Relaxed structures: BC2N

A uniaxial stress strained BC2N along [001]. Positive strain is tensile. The atoms and the rest of the lattice relaxed, so that the only stress is the imposed one.

BC2N (P2221), -1% uniaxial strain along [001], relaxed in PBEsol (VASP):
{"group": "P222_1", "cell": {"a": 3.587, "b": 3.637, "c": 3.551}, "sites": [["B", "2a", 0.2521, 0, 0], ["C", "2b", 0.2542, 0.5, 0.5], ["C", "2d", 0.5, 0.2581, 0.25], ["N", "2c", 0, 0.2589, 0.75]]}

BC2N (P2221), +1% uniaxial strain along [001], relaxed in PBEsol (VASP):
{"group": "P222_1", "cell": {"a": 3.576, "b": 3.628, "c": 3.623}, "sites": [["B", "2a", 0.2521, 0, 0], ["C", "2b", 0.2546, 0.5, 0.5], ["C", "2d", 0.5, 0.2577, 0.25], ["N", "2c", 0, 0.2585, 0.75]]}

BC2N (P2221), +2% uniaxial strain along [001], relaxed in PBEsol (VASP):
{"group": "P222_1", "cell": {"a": 3.572, "b": 3.624, "c": 3.659}, "sites": [["B", "2a", 0.2521, 0, 0], ["C", "2b", 0.2548, 0.5, 0.5], ["C", "2d", 0.5, 0.2575, 0.25], ["N", "2c", 0, 0.2583, 0.75]]}

BC2N (P2221), +2% uniaxial strain along [001], other dimensions held, relaxed in PBEsol (VASP):
{"group": "P222_1", "cell": {"a": 3.582, "b": 3.632, "c": 3.659}, "sites": [["B", "2a", 0.2522, 0, 0], ["C", "2b", 0.2549, 0.5, 0.5], ["C", "2d", 0.5, 0.2575, 0.25], ["N", "2c", 0, 0.2583, 0.75]]}
